Crystal record: SnPbSi4C5Ge (Pm)

SnPbSi4C5Ge was derived from Sn2Si4C5Ge (Pm; itself made from SiC by substitution) by replacing 50% of the Sn by Pb in an ordered pattern.

How was it computed?
PBE: plane-wave DFT (VASP), gave the structure
PET-MAD-S 1.6: machine-learned potential, relaxed for itself

Computing times, on virtual CPUs of a shared server
Method | k-points | One run
PBE (VASP) | 6×10×4 | 3.1 min on 2 CPUs
revTPSS (VASP) | 6×10×4 | 3.1 min on 4 CPUs
PET-MAD-S 1.6 | n/a | under 1 s on 1 CPU
One run is the wall time to compute the 12-atom cell from scratch, at fixed geometry with those k-points, plus any analysis of its bands, orbitals and charges, which differs between methods.

The density of states is a broadened average over interpolated bands, and can be 20% or more from the value at the Fermi level itself. The orbitals' densities at the program's own Fermi level add up to more than the PBE density of states. Two such values in three are over 10% too low, and some by half. The formation energy's elemental references include diamond-cubic C.

Where are the atoms?
The crystal is monoclinic (Pm). Its primitive cell in POSCAR format:
SnPbSi4C5Ge
1.0
5.9854 0 -0.0176
0 3.3124 0
-0.1889 0 8.6297
C Si Ge Pb Sn
5 4 1 1 1
Direct
0.027 0 0.0112
0.4729 0.5 0.9988
0.6779 0 0.276
0.8596 0.5 0.6692
0.2957 0 0.7079
0.5313 0.5 0.2168
0.9783 0 0.224
0.1622 0.5 0.6325
0.3237 0 0.9288
0.1939 0.5 0.3554
0.6506 0 0.5635
0.8269 0.5 0.9157

What does the calculation predict?
Formation energy (eV/atom): PBE gives 0.392, PET-MAD-S 1.6 gives 0.365
Volume per atom (Å³): PBE gives 14.26, PET-MAD-S 1.6 gives 13.98
Bulk modulus (GPa): PET-MAD-S 1.6 gives 144
Density of states within 0.4 eV of E_F (states/eV per atom): PBE gives 0.13

It has no band gap in PBE.

What is known of its stability?
At 0 K, PET-MAD-S 1.6 finds no imaginary vibration in a supercell of 24 atoms. In PBE it is unstable against its elements.